Relaxed structures: Hf4ZrNbN6

One point defect at a time was put into Hf4ZrNbN6: Nb-on-Hf antisite (site 3 of 4); Hf vacancy (site 4 of 4). The perfect cell has 36 atoms. Its lattice was held, and the atoms relaxed.

Hf4ZrNbN6 (P3m1), relaxed in PBE (VASP):
{"group": "P3m1", "cell": {"a": 3.197, "c": 15.726}, "sites": [["Hf", "1a", 0, 0, 0.5008], ["Hf", "1b", "1/3", "2/3", 0.1619], ["Hf", "1b", "1/3", "2/3", 0.6685], ["Hf", "1c", "2/3", "1/3", 0.8375], ["N", "1a", 0, 0, 0.2427], ["N", "1a", 0, 0, 0.7534], ["N", "1b", "1/3", "2/3", 0.4207], ["N", "1b", "1/3", "2/3", 0.9156], ["N", "1c", "2/3", "1/3", 0.0825], ["N", "1c", "2/3", "1/3", 0.585], ["Nb", "1a", 0, 0, 0.9989], ["Zr", "1c", "2/3", "1/3", 0.3326]]}

A neutral Nb-on-Hf antisite (site 3 of 4) in Hf4ZrNbN6 (P3m1), 36-atom cell, relaxed in r2SCAN (VASP):
{"group": "P31m", "cell": {"a": 5.515, "c": 15.673}, "sites": [["Hf", "2b", "1/3", "2/3", 0.5014], ["Hf", "3c", 0, 0.3342, 0.1614], ["Hf", "3c", 0, 0.6689, 0.837], ["Hf", "3c", 0, 0.6707, 0.3344], ["N", "1a", 0, 0, 0.2477], ["N", "1a", 0, 0, 0.7602], ["N", "2b", "1/3", "2/3", 0.2479], ["N", "2b", "1/3", "2/3", 0.7563], ["N", "3c", 0, 0.3346, 0.9168], ["N", "3c", 0, 0.3493, 0.4133], ["N", "3c", 0, 0.6625, 0.5781], ["N", "3c", 0, 0.6675, 0.0867], ["Nb", "1a", 0, 0, 0.0026], ["Nb", "1a", 0, 0, 0.4876], ["Nb", "2b", "1/3", "2/3", 0.0033], ["Zr", "3c", 0, 0.3212, 0.6671]]}

A neutral Nb-on-Hf antisite (site 3 of 4) in Hf4ZrNbN6 (P3m1), 36-atom cell, relaxed in PBE (VASP):
{"group": "P31m", "cell": {"a": 5.537, "c": 15.726}, "sites": [["Hf", "2b", "1/3", "2/3", 0.5008], ["Hf", "3c", 0, 0.3333, 0.162], ["Hf", "3c", 0, 0.6683, 0.8373], ["Hf", "3c", 0, 0.6688, 0.3334], ["N", "1a", 0, 0, 0.2481], ["N", "1a", 0, 0, 0.7581], ["N", "2b", "1/3", "2/3", 0.2476], ["N", "2b", "1/3", "2/3", 0.7557], ["N", "3c", 0, 0.3343, 0.9177], ["N", "3c", 0, 0.3434, 0.4142], ["N", "3c", 0, 0.6631, 0.5793], ["N", "3c", 0, 0.6667, 0.0847], ["Nb", "1a", 0, 0, 0.0016], ["Nb", "1a", 0, 0, 0.4925], ["Nb", "2b", "1/3", "2/3", 0.0022], ["Zr", "3c", 0, 0.3254, 0.6671]]}

A neutral Hf vacancy (site 4 of 4) in Hf4ZrNbN6 (P3m1), 36-atom cell, relaxed in r2SCAN (VASP):
{"group": "P31m", "cell": {"a": 5.515, "c": 15.673}, "sites": [["Hf", "1a", 0, 0, 0.329], ["Hf", "2b", "1/3", "2/3", 0.3319], ["Hf", "2b", "1/3", "2/3", 0.8355], ["Hf", "3c", 0, 0.3303, 0.501], ["Hf", "3c", 0, 0.6629, 0.1652], ["N", "1a", 0, 0, 0.0907], ["N", "1a", 0, 0, 0.5782], ["N", "2b", "1/3", "2/3", 0.0806], ["N", "2b", "1/3", "2/3", 0.581], ["N", "3c", 0, 0.3368, 0.2465], ["N", "3c", 0, 0.352, 0.7535], ["N", "3c", 0, 0.6509, 0.9204], ["N", "3c", 0, 0.6651, 0.4163], ["Nb", "3c", 0, 0.2924, 0.9962], ["Zr", "3c", 0, 0.6816, 0.6696]]}

A neutral Hf vacancy (site 4 of 4) in Hf4ZrNbN6 (P3m1), 36-atom cell, relaxed in PBE (VASP):
{"group": "P31m", "cell": {"a": 5.537, "c": 15.726}, "sites": [["Hf", "1a", 0, 0, 0.3292], ["Hf", "2b", "1/3", "2/3", 0.3319], ["Hf", "2b", "1/3", "2/3", 0.836], ["Hf", "3c", 0, 0.3308, 0.501], ["Hf", "3c", 0, 0.6631, 0.1642], ["N", "1a", 0, 0, 0.0891], ["N", "1a", 0, 0, 0.5796], ["N", "2b", "1/3", "2/3", 0.0793], ["N", "2b", "1/3", "2/3", 0.5819], ["N", "3c", 0, 0.3365, 0.2463], ["N", "3c", 0, 0.3503, 0.7534], ["N", "3c", 0, 0.6535, 0.9208], ["N", "3c", 0, 0.6654, 0.4162], ["Nb", "3c", 0, 0.2969, 0.9967], ["Zr", "3c", 0, 0.6798, 0.6699]]}
